Relaxed structures: KMnAs

One point defect at a time was put into KMnAs: K vacancy; As-on-Mn antisite; O interstitial. The perfect cell has 24 atoms. Its lattice was held, and the atoms relaxed.

A neutral K vacancy in KMnAs (P4/nmm), 24-atom cell, spin-polarized, relaxed in PBEsol (VASP):
23
Lattice="0 8.3529 0 -8.3529 0 0 4.1764 4.1764 8.0088" pbc="T T T"
As -6.265 8.353 1.285
As -6.265 4.176 1.372
As -2.088 4.176 1.418
As -2.088 8.353 1.371
K -4.249 2.015 2.843
K 0.073 2.015 2.843
K -4.249 6.338 2.843
K 0.073 6.338 2.843
K -2.088 4.176 5.227
K 2.088 4.176 5.228
K -2.088 8.353 5.228
As -4.188 6.277 6.619
As 0.011 6.277 6.619
As -4.188 10.429 6.619
As 0.011 10.429 6.619
Mn -4.19 4.176 7.98
Mn 0.014 4.176 7.98
Mn -2.088 6.279 7.98
Mn 2.088 6.285 8.002
Mn 0.02 8.353 8.003
Mn 4.157 8.353 8.003
Mn -2.088 10.427 7.98
Mn 2.088 10.421 8.002

A neutral As-on-Mn antisite in KMnAs (P4/nmm), 24-atom cell, spin-polarized, relaxed in PBEsol (VASP):
{"group": "I-4m2", "cell": {"a": 8.353, "c": 16.018}, "sites": [["As", "2a", 0, 0, 0], ["As", "8i", 0, 0.2524, 0.5855], ["As", "8i", 0, 0.2725, 0.095], ["K", "8i", 0, 0.2388, 0.323], ["K", "8i", 0, 0.249, 0.8284], ["Mn", "2b", 0, 0, 0.5], ["Mn", "4f", 0, 0.5, 0.0011], ["Mn", "8g", 0.2467, 0.2467, 0]]}

A neutral O interstitial in KMnAs (P4/nmm), 24-atom cell, spin-polarized, relaxed in PBEsol (VASP):
{"group": "I-4m2", "cell": {"a": 8.353, "c": 16.018}, "sites": [["As", "8i", 0, 0.2481, 0.0766], ["As", "8i", 0, 0.2486, 0.5882], ["K", "8i", 0, 0.2446, 0.8266], ["K", "8i", 0, 0.2574, 0.3254], ["Mn", "2a", 0, 0, 0], ["Mn", "2b", 0, 0, 0.5], ["Mn", "4f", 0, 0.5, 0.505], ["Mn", "8g", 0.2449, 0.2449, 0.5], ["O", "2c", 0, 0.5, 0.25]]}
